Computed properties of CrTi6C4Zr (P-6m2)

This crystal was modelled from CrTi6C4Si (P-6m2; itself made from Ti3C2Si by substitution) by replacing Si by Zr.

Structure relaxed by PBE in the program VASP. Relaxed separately: the machine-learned potential PET-OMat-S.

Computing times, on virtual CPUs of a shared server
Method | k-points | One run
PBE (VASP) | 13×13×2 | 3.6 min on 12 CPUs
PET-OMat-S | n/a | under 1 s on 1 CPU
One run is the wall time to compute the 12-atom cell from scratch, at fixed geometry with those k-points, plus any analysis of its bands, orbitals and charges, which differs between methods.

The density of states is a broadened average over interpolated bands, and can be 20% or more from the value at the Fermi level itself. The formation energy's elemental references include diamond-cubic C. The spins were started parallel, and another order may lie lower.

data_CrTi6C4Zr
_symmetry_space_group_name_H-M 'P-6m2'
_symmetry_Int_Tables_number 187
_cell_length_a 3.061
_cell_length_b 3.061
_cell_length_c 19.353
_cell_angle_alpha 90
_cell_angle_beta 90
_cell_angle_gamma 120
loop_
_atom_site_label
_atom_site_fract_x
_atom_site_fract_y
_atom_site_fract_z
C1 0.3333 0.6667 0.1702
C2 0.6667 0.3333 0.3039
Zr1 0 0 0.5
Ti1 0.6667 0.3333 0.1122
Ti2 0.3333 0.6667 0.3605
Ti3 0 0 0.2367
Cr1 0 0 0

Property | PBE | PET-OMat-S
Formation energy (eV/atom) | −0.569 | −0.562
Spin moment per atom (μB) | 0.20 | n/a
Volume per atom (Å³) | 13.09 | 12.99
Bulk modulus (GPa) | n/a | 153
Density of states within 0.4 eV of E_F (states/eV per atom) | 0.60 | n/a

It has no band gap in PBE.

At 0 K, PET-OMat-S finds no imaginary vibration in a supercell of 48 atoms.